Relaxed structures: K2HOBr

Films of K2HOBr with (100) faces were cut to different thicknesses. Each has the bulk's composition, and bare surfaces. Indices refer to the conventional cell of the ordered crystal (P21/m). The in-plane lattice was held at the bulk's, and all atoms relaxed.

K2HOBr (P21/m), relaxed in r2SCAN (VASP):
{"group": "P2_1/m", "cell": {"a": 6.695, "b": 4.248, "c": 8.464, "beta": 108.12}, "sites": [["Br", "2e", 0.1781, 0.25, 0.3003], ["H", "2e", 0.1603, 0.25, 0.7882], ["K", "2e", 0.2897, 0.75, 0.0342], ["K", "2e", 0.2953, 0.75, 0.6182], ["O", "2e", 0.3124, 0.25, 0.828]]}

K2HOBr (P21/m), relaxed in WC (SIESTA):
{"group": "P2_1/m", "cell": {"a": 6.661, "b": 4.183, "c": 8.498, "beta": 108.44}, "sites": [["Br", "2e", 0.1751, 0.25, 0.2994], ["H", "2e", 0.1561, 0.25, 0.7877], ["K", "2e", 0.2914, 0.75, 0.0346], ["K", "2e", 0.2949, 0.75, 0.6187], ["O", "2e", 0.3127, 0.25, 0.8285]]}

The (100) surface of K2HOBr (P21/m), 6.3 Å film, relaxed in r2SCAN (VASP):
10
Lattice="4.248 0 0 0 8.4636 0 0 0 16.9194" pbc="T T F"
O 3.186 0.019 6.531
K 1.062 1.744 6.635
K 1.062 6.758 6.635
Br 3.186 4.252 7.269
H 3.186 0.02 7.502
H 1.062 4.259 9.418
Br 1.062 0.028 9.65
K 3.186 2.535 10.285
K 3.186 5.985 10.285
O 1.062 4.261 10.388

The (100) surface of K2HOBr (P21/m), 6.3 Å film, relaxed in WC (SIESTA):
10
Lattice="4.1829 0 0 0 8.4977 0 0 0 16.9194" pbc="T T F"
O 3.137 0.02 6.609
K 1.046 1.735 6.685
K 1.046 6.805 6.685
Br 3.137 4.27 7.251
H 3.137 0.022 7.606
H 1.046 4.275 9.314
Br 1.046 0.027 9.668
K 3.137 2.562 10.235
K 3.137 5.99 10.235
O 1.046 4.277 10.31

The (100) surface of K2HOBr (P21/m), 12.6 Å film, relaxed in r2SCAN (VASP):
20
Lattice="4.248 0 0 0 8.4636 0 0 0 23.2372" pbc="T T F"
O 3.186 0.022 6.489
K 1.062 1.758 6.587
K 1.062 6.758 6.607
Br 3.186 4.252 7.266
H 3.186 0.038 7.459
H 1.062 4.259 9.448
Br 1.062 0.074 9.587
K 3.186 2.532 10.296
K 3.186 6.055 10.284
O 1.062 4.263 10.416
O 3.186 6.388 12.821
K 1.062 8.12 12.942
K 1.062 4.597 12.953
Br 3.186 2.113 13.65
H 3.186 6.392 13.789
H 1.062 2.15 15.778
Br 1.062 6.399 15.972
K 3.186 3.893 16.63
K 3.186 0.43 16.651
O 1.062 2.165 16.749

The (100) surface of K2HOBr (P21/m), 12.6 Å film, relaxed in WC (SIESTA):
20
Lattice="4.1829 0 0 0 8.4977 0 0 0 23.2372" pbc="T T F"
O 3.137 0.025 6.569
K 1.046 1.752 6.649
K 1.046 6.801 6.678
Br 3.137 4.271 7.305
H 3.137 0.04 7.565
H 1.046 4.291 9.432
Br 1.046 0.079 9.604
K 3.137 2.558 10.295
K 3.137 6.083 10.307
O 1.046 4.296 10.422
O 3.137 6.398 12.815
K 1.046 4.612 12.93
K 1.046 8.137 12.943
Br 3.137 2.117 13.633
H 3.137 6.403 13.805
H 1.046 2.156 15.672
Br 1.046 6.423 15.932
K 3.137 0.444 16.589
K 3.137 3.893 16.56
O 1.046 2.171 16.668

The (100) surface of K2HOBr (P21/m), 19.0 Å film, relaxed in r2SCAN (VASP):
30
Lattice="4.248 0 0 0 8.4636 0 0 0 29.5549" pbc="T T F"
O 3.186 0.021 6.467
K 1.062 1.756 6.562
K 1.062 6.758 6.583
Br 3.186 4.251 7.24
H 3.186 0.038 7.437
H 1.062 4.26 9.424
Br 1.062 0.077 9.558
K 3.186 2.534 10.273
K 3.186 6.057 10.258
O 1.062 4.267 10.393
O 3.186 6.39 12.791
K 1.062 4.597 12.931
K 1.062 8.131 12.904
Br 3.186 2.114 13.637
H 3.186 6.407 13.76
H 1.062 2.152 15.795
Br 1.062 6.445 15.918
K 3.186 3.962 16.624
K 3.186 0.429 16.651
O 1.062 2.169 16.763
O 3.186 4.292 19.162
K 1.062 2.502 19.297
K 1.062 6.025 19.282
Br 3.186 0.019 19.997
H 3.186 4.3 20.131
H 1.062 0.058 22.118
Br 1.062 4.308 22.315
K 3.186 1.802 22.972
K 3.186 6.803 22.993
O 1.062 0.075 23.088

The (100) surface of K2HOBr (P21/m), 19.0 Å film, relaxed in WC (SIESTA):
30
Lattice="4.1829 0 0 0 8.4977 0 0 0 29.5549" pbc="T T F"
O 3.137 0.026 6.553
K 1.046 1.754 6.632
K 1.046 6.802 6.658
Br 3.137 4.271 7.292
H 3.137 0.041 7.55
H 1.046 4.285 9.427
Br 1.046 0.081 9.586
K 3.137 2.555 10.293
K 3.137 6.081 10.295
O 1.046 4.291 10.417
O 3.137 6.408 12.798
K 1.046 4.613 12.926
K 1.046 8.156 12.922
Br 3.137 2.124 13.664
H 3.137 6.42 13.788
H 1.046 2.174 15.767
Br 1.046 6.47 15.891
K 3.137 0.438 16.633
K 3.137 3.981 16.629
O 1.046 2.186 16.756
O 3.137 4.303 19.138
K 1.046 2.512 19.26
K 1.046 6.039 19.262
Br 3.137 0.015 19.969
H 3.137 4.309 20.128
H 1.046 0.055 22.005
Br 1.046 4.323 22.263
K 3.137 1.791 22.897
K 3.137 6.84 22.923
O 1.046 0.07 23.002
